Relaxed structures: Nb4Au

Films of Nb4Au with (001) faces were cut to different thicknesses. Each has the bulk's composition, and bare surfaces. Indices refer to the conventional cell of the ordered crystal (C2/m). On the cubic axes of the simpler crystal in which Nb and Au aren't told apart, (001) is of the type {433}. The in-plane lattice was held at the bulk's, and all atoms relaxed.

Nb4Au (C2/m), relaxed in r2SCAN+rVV10:
{"group": "C2/m", "cell": {"a": 13.558, "b": 4.776, "c": 2.735, "beta": 96.4}, "sites": [["Au", "2a", 0, 0, 0], ["Nb", "4i", 0.1, 0.5, 0.4308], ["Nb", "4i", 0.2057, 0, 0.8149]]}

The (001) surface of Nb4Au (C2/m), 5.4 Å film, relaxed in r2SCAN:
10
Lattice="7.2072 -0.0227 0 -1.5813 4.5276 0 0 0 18.0541" pbc="T T F"
Nb 4.994 1.744 7.006
Nb 2.444 0.854 7.275
Au 5.416 4.432 7.58
Nb 2.825 3.526 8.245
Nb 0.176 2.601 8.513
Nb 4.603 1.608 9.541
Nb 1.954 0.683 9.809
Au 4.988 4.282 10.474
Nb 2.335 3.355 10.779
Nb -0.215 2.465 11.049

The (001) surface of Nb4Au (C2/m), 5.4 Å film, relaxed in PBEsol:
10
Lattice="7.1644 0 0 -1.5578 4.4604 0 0 0 18.0541" pbc="T T F"
Nb 4.996 1.745 6.986
Nb 2.45 0.856 7.296
Au 5.394 4.386 7.597
Nb 2.804 3.481 8.24
Nb 0.195 2.57 8.553
Nb 4.569 1.596 9.501
Nb 1.96 0.685 9.814
Au 4.977 4.24 10.457
Nb 2.314 3.31 10.758
Nb -0.232 2.421 11.068

The (001) surface of Nb4Au (C2/m), 5.4 Å film, relaxed in r2SCAN+rVV10:
10
Lattice="7.1873 -0.019 0 -1.5746 4.5085 0 0 0 18.0541" pbc="T T F"
Nb 4.985 1.741 7
Nb 2.44 0.852 7.269
Au 5.405 4.417 7.59
Nb 2.817 3.513 8.245
Nb 0.175 2.59 8.516
Nb 4.593 1.604 9.538
Nb 1.951 0.681 9.809
Au 4.975 4.267 10.464
Nb 2.328 3.342 10.785
Nb -0.217 2.453 11.054

The (001) surface of Nb4Au (C2/m), 10.8 Å film, relaxed in r2SCAN:
20
Lattice="7.2072 -0.0227 0 -1.5813 4.5276 0 0 0 23.4699" pbc="T T F"
Nb 5.128 1.791 6.856
Nb 2.532 0.884 7.235
Au 5.479 4.453 7.521
Nb 2.853 3.537 8.185
Nb 0.261 2.631 8.615
Nb 4.767 1.665 9.305
Nb 2.127 0.743 9.812
Au 5.112 4.325 10.366
Nb 2.364 3.366 10.883
Nb -0.167 2.482 11.498
Nb 4.382 1.53 11.972
Nb 1.85 0.646 12.587
Au 4.729 4.191 13.104
Nb 2.088 3.269 13.658
Nb -0.552 2.347 14.165
Nb 3.953 1.381 14.855
Nb 1.361 0.475 15.285
Au 4.362 4.063 15.949
Nb 1.683 3.128 16.235
Nb 6.293 2.198 16.614

The (001) surface of Nb4Au (C2/m), 10.8 Å film, relaxed in PBEsol:
20
Lattice="7.1644 0 0 -1.5578 4.4604 0 0 0 23.4699" pbc="T T F"
Nb 5.097 1.78 6.882
Nb 2.514 0.878 7.266
Au 5.464 4.411 7.541
Nb 2.851 3.498 8.212
Nb 0.262 2.594 8.648
Nb 4.735 1.654 9.321
Nb 2.115 0.739 9.829
Au 5.097 4.282 10.371
Nb 2.369 3.33 10.89
Nb -0.163 2.445 11.501
Nb 4.365 1.524 11.969
Nb 1.833 0.64 12.58
Au 4.711 4.148 13.099
Nb 2.087 3.231 13.641
Nb -0.533 2.316 14.149
Nb 3.94 1.376 14.822
Nb 1.351 0.472 15.258
Au 4.344 4.02 15.929
Nb 1.688 3.092 16.204
Nb 6.269 2.19 16.587

The (001) surface of Nb4Au (C2/m), 10.8 Å film, relaxed in r2SCAN+rVV10:
20
Lattice="7.1873 -0.019 0 -1.5746 4.5085 0 0 0 23.4699" pbc="T T F"
Nb 5.116 1.787 6.855
Nb 2.525 0.882 7.233
Au 5.465 4.438 7.546
Nb 2.846 3.523 8.189
Nb 0.259 2.62 8.625
Nb 4.755 1.661 9.306
Nb 2.121 0.741 9.815
Au 5.099 4.31 10.373
Nb 2.361 3.354 10.887
Nb -0.168 2.471 11.502
Nb 4.373 1.527 11.968
Nb 1.843 0.644 12.583
Au 4.719 4.177 13.097
Nb 2.084 3.257 13.655
Nb -0.55 2.337 14.164
Nb 3.946 1.378 14.844
Nb 1.359 0.474 15.281
Au 4.352 4.049 15.924
Nb 1.68 3.116 16.236
Nb 6.276 2.192 16.615

The (001) surface of Nb4Au (C2/m), 16.2 Å film, relaxed in r2SCAN:
30
Lattice="7.2072 -0.0227 0 -1.5813 4.5276 0 0 0 28.8858" pbc="T T F"
Nb 5.138 1.795 6.761
Nb 2.503 0.874 7.237
Au 5.406 4.428 7.513
Nb 2.789 3.514 8.157
Nb 0.234 2.622 8.648
Nb 4.757 1.661 9.204
Nb 2.131 0.744 9.792
Au 5.101 4.322 10.355
Nb 2.369 3.367 10.84
Nb -0.183 2.476 11.497
Nb 4.41 1.54 11.909
Nb 1.853 0.647 12.555
Au 4.776 4.208 13.082
Nb 2.089 3.269 13.565
Nb -0.47 2.376 14.232
Nb 4.12 1.439 14.654
Nb 1.561 0.545 15.32
Au 4.5 4.112 15.804
Nb 1.797 3.167 16.33
Nb -0.76 2.274 16.977
Nb 3.833 1.339 17.389
Nb 1.281 0.448 18.045
Au 4.175 3.998 18.531
Nb 1.519 3.07 19.094
Nb 6.1 2.131 19.681
Nb 3.416 1.193 20.238
Nb 0.861 0.301 20.729
Au 3.87 3.891 21.372
Nb 1.147 2.941 21.649
Nb 5.719 1.997 22.125

The (001) surface of Nb4Au (C2/m), 16.2 Å film, relaxed in PBEsol:
30
Lattice="7.1644 0 0 -1.5578 4.4604 0 0 0 28.8858" pbc="T T F"
Nb 5.101 1.781 6.809
Nb 2.487 0.869 7.284
Au 5.389 4.384 7.557
Nb 2.786 3.475 8.198
Nb 0.231 2.583 8.7
Nb 4.726 1.651 9.243
Nb 2.117 0.739 9.826
Au 5.088 4.279 10.38
Nb 2.371 3.33 10.864
Nb -0.175 2.441 11.525
Nb 4.392 1.534 11.925
Nb 1.838 0.642 12.57
Au 4.762 4.166 13.091
Nb 2.093 3.233 13.571
Nb -0.458 2.342 14.238
Nb 4.098 1.431 14.648
Nb 1.547 0.54 15.315
Au 4.484 4.068 15.795
Nb 1.802 3.132 16.315
Nb -0.751 2.24 16.96
Nb 3.815 1.332 17.361
Nb 1.269 0.443 18.021
Au 4.159 3.955 18.506
Nb 1.523 3.034 19.059
Nb 6.079 2.123 19.642
Nb 3.409 1.191 20.186
Nb 0.854 0.298 20.688
Au 3.858 3.85 21.329
Nb 1.153 2.905 21.601
Nb 5.704 1.992 22.077

The (001) surface of Nb4Au (C2/m), 16.2 Å film, relaxed in r2SCAN+rVV10:
30
Lattice="7.1873 -0.019 0 -1.5746 4.5085 0 0 0 28.8858" pbc="T T F"
Nb 5.132 1.792 6.772
Nb 2.5 0.873 7.243
Au 5.4 4.415 7.544
Nb 2.788 3.503 8.169
Nb 0.235 2.611 8.664
Nb 4.747 1.658 9.217
Nb 2.126 0.743 9.803
Au 5.091 4.307 10.37
Nb 2.367 3.356 10.85
Nb -0.181 2.466 11.508
Nb 4.403 1.538 11.914
Nb 1.847 0.645 12.561
Au 4.766 4.194 13.087
Nb 2.089 3.259 13.569
Nb -0.469 2.365 14.234
Nb 4.111 1.436 14.652
Nb 1.553 0.542 15.317
Au 4.488 4.097 15.799
Nb 1.795 3.156 16.325
Nb -0.761 2.263 16.971
Nb 3.823 1.335 17.378
Nb 1.274 0.445 18.036
Au 4.163 3.983 18.516
Nb 1.516 3.059 19.083
Nb 6.082 2.124 19.668
Nb 3.407 1.19 20.222
Nb 0.854 0.298 20.717
Au 3.855 3.876 21.341
Nb 1.142 2.928 21.643
Nb 5.697 1.99 22.113

The (001) surface of Nb4Au (C2/m), 21.7 Å film, relaxed in r2SCAN:
40
Lattice="7.2072 -0.0227 0 -1.5813 4.5276 0 0 0 34.3016" pbc="T T F"
Nb 5.127 1.791 6.733
Nb 2.496 0.872 7.214
Au 5.392 4.423 7.502
Nb 2.773 3.509 8.136
Nb 0.225 2.619 8.635
Nb 4.75 1.659 9.178
Nb 2.128 0.743 9.773
Au 5.096 4.32 10.343
Nb 2.366 3.366 10.815
Nb -0.184 2.476 11.466
Nb 4.409 1.54 11.894
Nb 1.846 0.645 12.539
Au 4.773 4.207 13.071
Nb 2.083 3.268 13.543
Nb -0.466 2.377 14.209
Nb 4.128 1.442 14.614
Nb 1.558 0.544 15.283
Au 4.494 4.11 15.792
Nb 1.793 3.166 16.293
Nb -0.761 2.274 16.972
Nb 3.846 1.343 17.33
Nb 1.293 0.451 18.008
Au 4.217 4.013 18.51
Nb 1.527 3.073 19.019
Nb 6.165 2.153 19.687
Nb 3.551 1.24 20.092
Nb 1.002 0.35 20.759
Au 3.938 3.915 21.23
Nb 1.24 2.973 21.763
Nb 5.884 2.055 22.407
Nb 3.269 1.142 22.835
Nb 0.719 0.251 23.487
Au 3.615 3.803 23.958
Nb 0.957 2.874 24.529
Nb 5.542 1.936 25.123
Nb 2.86 0.999 25.666
Nb 0.312 0.109 26.165
Au 3.319 3.699 26.799
Nb 0.589 2.746 27.088
Nb 5.166 1.804 27.568

The (001) surface of Nb4Au (C2/m), 21.7 Å film, relaxed in PBEsol:
40
Lattice="7.1644 0 0 -1.5578 4.4604 0 0 0 34.3016" pbc="T T F"
Nb 5.094 1.779 6.798
Nb 2.479 0.866 7.284
Au 5.374 4.379 7.566
Nb 2.769 3.469 8.198
Nb 0.223 2.58 8.71
Nb 4.721 1.649 9.234
Nb 2.115 0.739 9.829
Au 5.083 4.277 10.39
Nb 2.369 3.33 10.859
Nb -0.174 2.442 11.514
Nb 4.393 1.534 11.928
Nb 1.832 0.64 12.574
Au 4.762 4.165 13.099
Nb 2.09 3.232 13.568
Nb -0.453 2.344 14.238
Nb 4.109 1.435 14.629
Nb 1.545 0.54 15.3
Au 4.48 4.067 15.801
Nb 1.799 3.131 16.297
Nb -0.75 2.24 16.978
Nb 3.828 1.337 17.324
Nb 1.279 0.447 18.005
Au 4.205 3.971 18.501
Nb 1.533 3.038 19.002
Nb 6.134 2.142 19.673
Nb 3.532 1.233 20.064
Nb 0.988 0.345 20.733
Au 3.923 3.872 21.203
Nb 1.246 2.937 21.728
Nb 5.85 2.043 22.374
Nb 3.252 1.136 22.788
Nb 0.709 0.248 23.442
Au 3.602 3.76 23.912
Nb 0.963 2.839 24.473
Nb 5.521 1.928 25.068
Nb 2.855 0.997 25.592
Nb 0.309 0.108 26.104
Au 3.311 3.659 26.735
Nb 0.6 2.712 27.018
Nb 5.149 1.798 27.503

The (001) surface of Nb4Au (C2/m), 21.7 Å film, relaxed in r2SCAN+rVV10:
40
Lattice="7.1873 -0.019 0 -1.5746 4.5085 0 0 0 34.3016" pbc="T T F"
Nb 5.124 1.789 6.753
Nb 2.494 0.871 7.23
Au 5.387 4.411 7.542
Nb 2.773 3.498 8.158
Nb 0.227 2.609 8.662
Nb 4.743 1.656 9.199
Nb 2.125 0.742 9.793
Au 5.088 4.306 10.368
Nb 2.367 3.356 10.833
Nb -0.18 2.466 11.487
Nb 4.403 1.538 11.908
Nb 1.842 0.643 12.552
Au 4.766 4.194 13.086
Nb 2.086 3.258 13.555
Nb -0.463 2.368 14.221
Nb 4.121 1.439 14.621
Nb 1.552 0.542 15.288
Au 4.484 4.095 15.797
Nb 1.793 3.156 16.296
Nb -0.759 2.264 16.973
Nb 3.838 1.34 17.329
Nb 1.285 0.449 18.005
Au 4.207 3.999 18.505
Nb 1.527 3.062 19.013
Nb 6.145 2.146 19.68
Nb 3.541 1.237 20.081
Nb 0.993 0.347 20.747
Au 3.926 3.9 21.216
Nb 1.237 2.961 21.749
Nb 5.863 2.048 22.394
Nb 3.258 1.138 22.815
Nb 0.712 0.248 23.468
Au 3.604 3.788 23.934
Nb 0.953 2.862 24.509
Nb 5.523 1.929 25.102
Nb 2.852 0.996 25.64
Nb 0.306 0.107 26.144
Au 3.304 3.683 26.76
Nb 0.585 2.733 27.071
Nb 5.142 1.796 27.549
